Crystal record: BeInAlSeS3 (P1)

This crystal was derived from BeGaAlSe4 (I-4) by replacing Ga by In, then replacing 75% of the Se by S in an ordered pattern.

How was it computed?
We optimised the atoms and lattice with plane-wave r2SCAN in our DFT code. For comparison we relaxed it with the hybrid HSE06 (VASP) and PBEsol (our DFT code).

Computing times, on virtual CPUs of a shared AMD EPYC server
Method | k-points | One run
r2SCAN (our DFT code) | 6×6×6 | 2.2 min on 1 CPU
PBEsol (our DFT code) | 6×6×6 | 79 s on 1 CPU
r2SCAN+rVV10 (our DFT code) | 6×6×6 | 84 s on 1 CPU
mBEEF (VASP) | 6×6×6 | not given
RS-DDH (our DFT code) | 4×4×4 | 1.8 min on 1 CPU
HSE06 (VASP) | 3×3×3 | not given
One run is the wall time to compute the 7-atom cell from scratch, at fixed geometry with those k-points, plus any analysis of its bands, orbitals and charges, which differs between methods. One run of RS-DDH (our DFT code) leaves out the run for its permittivity. Semilocal runs correct the energies, forces and stresses of HSE06 (VASP) for a coarse k-mesh, and a single run's time leaves them out.

The formation energy's elemental references include the S8 molecule. The HSE06 k-mesh is coarse, which can put its gap about 0.05 eV off.

Where are the atoms?
The crystal is triclinic (P1). Its primitive cell in extended XYZ format, in Å:
7
Lattice="2.7514 -2.7268 5.1497 -2.6792 2.679 5.0863 -2.7933 -2.7209 -5.1244" pbc="T T T"
Be -5.425 -0.076 -0.005
Al -0.031 -2.757 2.538
In -2.706 -0.015 2.526
Se 1.313 -1.486 4.056
S -1.511 -1.42 6.252
S -4.112 -1.214 -1.208
S -1.164 -1.38 1.138

Be has 3 S at 2.11 to 2.12 and 1 Se at 2.26 Å; Al has 3 S at 2.26 to 2.27 and 1 Se at 2.39 Å; In has 3 S at 2.48 to 2.49 and 1 Se at 2.57 Å.

What does the calculation predict?
Property | r2SCAN | HSE06 | PBEsol
Band gap (eV) | 2.51 | 3.11 | 1.99
Formation energy (eV/atom) | −1.034 | −0.963 | −0.853
Volume per atom (Å³) | 21.79 | 21.73 | 21.26
Mean static permittivity | 8.5 | n/a | 9.3
Bulk modulus (GPa) | n/a | n/a | 50
Harmonic-mean electron mass (m_e) | 0.269 | 0.259 | 0.241

In r2SCAN the gap is nearly direct; the valence edge is mainly Se p and S p.

What is known of its stability?
At 0 K, r2SCAN finds no imaginary vibration at the zone centre. Its r2SCAN energy of mixing from BeInAlSe4 and BeInAlS4 in the I-4 structure is +4 meV/atom.